Relaxed structures: CsGeBr3

In CsGeBr3, every Br atom was replaced by Cl or I. Each began in the structure of CsGeBr3, and the atoms and the lattice relaxed within its symmetry.

CsGeBr3 (Pm-3m), unstable to distortion according to a learned potential, relaxed in LDA (ABINIT):
{"group": "Pm-3m", "cell": {"a": 5.373}, "sites": [["Br", "3c", 0, 0.5, 0.5], ["Cs", "1a", 0, 0, 0], ["Ge", "1b", 0.5, 0.5, 0.5]]}

CsGeBr3 (Pm-3m), unstable to distortion according to a learned potential, relaxed in rev-vdW-DF2 (CP2K):
{"group": "Pm-3m", "cell": {"a": 5.561}, "sites": [["Br", "3c", 0, 0.5, 0.5], ["Cs", "1a", 0, 0, 0], ["Ge", "1b", 0.5, 0.5, 0.5]]}

CsGeCl3 (Pm-3m), unstable to distortion according to a learned potential, relaxed in rev-vdW-DF2 (CP2K):
{"group": "Pm-3m", "cell": {"a": 5.294}, "sites": [["Cl", "3c", 0, 0.5, 0.5], ["Cs", "1a", 0, 0, 0], ["Ge", "1b", 0.5, 0.5, 0.5]]}

CsGeI3 (Pm-3m), unstable to distortion according to a learned potential, relaxed in LDA (ABINIT):
{"group": "Pm-3m", "cell": {"a": 5.746}, "sites": [["Cs", "1a", 0, 0, 0], ["Ge", "1b", 0.5, 0.5, 0.5], ["I", "3c", 0, 0.5, 0.5]]}

CsGeI3 (Pm-3m), unstable to distortion according to a learned potential, relaxed in rev-vdW-DF2 (CP2K):
{"group": "Pm-3m", "cell": {"a": 5.966}, "sites": [["Cs", "1a", 0, 0, 0], ["Ge", "1b", 0.5, 0.5, 0.5], ["I", "3c", 0, 0.5, 0.5]]}

CsGeCl3 (Pm-3m), held on the lattice of CsGeBr3, relaxed in rev-vdW-DF2 (CP2K):
{"group": "Pm-3m", "cell": {"a": 5.56}, "sites": [["Cl", "3c", 0, 0.5, 0.5], ["Cs", "1a", 0, 0, 0], ["Ge", "1b", 0.5, 0.5, 0.5]]}
